Ti2Co3Al3 (R3m)

The starting structure is that of Al (Fm-3m), with 3/8 of the Al replaced by Co and 1/4 of the Al replaced by Ti in one ordered arrangement.

Structure relaxed by PBEsol in a DFT program. Also run on that structure: r2SCAN. Relaxed separately: the machine-learned potential PET-OMat-S.

Computing times, on virtual CPUs of a shared Intel Xeon (Granite Rapids) server
Method | k-points | One run
PBEsol | 15×15×15 | 1.9 min on 16 CPUs
r2SCAN | 15×15×15 | 5.9 min on 4 CPUs
PET-OMat-S | n/a | under 1 s on 1 CPU
One run is the wall time to compute the 8-atom cell from scratch, at fixed geometry with those k-points, plus any analysis of its bands, orbitals and charges, which differs between methods.

The density of states is a broadened average over interpolated bands, and can be 20% or more from the value at the Fermi level itself. Bulk Ti2Co3Al3 was computed with parallel spins. At its relaxed geometry under PBEsol, one antiparallel start ends about 135 meV per magnetic atom higher, and no other order was tried.

The crystal is trigonal, R3m (No. 160, hexagonal axes), with a = 2.753 Å, c = 50.664 Å. Its sites are Al 3a (0, 0, 0.9953), 3a (0, 0, 0.6157), 3a (0, 0, 0.3749); Ti 3a (0, 0, 0.1336), 3a (0, 0, 0.7540); Co 3a (0, 0, 0.2451), 3a (0, 0, 0.8757), 3a (0, 0, 0.5058).

At 0 K, PET-OMat-S finds almost no stiffness against one strain. In PBEsol it is unstable against its elements.

Method | Formation energy (eV/atom) | Spin moment per atom (μB) | Volume per atom (Å³) | Density of states at E_F (states/eV per atom)
PBEsol | 0.051 | 0.54 | 13.85 | 1.07
PET-OMat-S | 0.027 | n/a | 14.34 | n/a
r2SCAN | n/a | 0.64 | n/a | 0.85

It has no band gap in PBEsol, and the states at the Fermi level are mainly Co d and Ti d.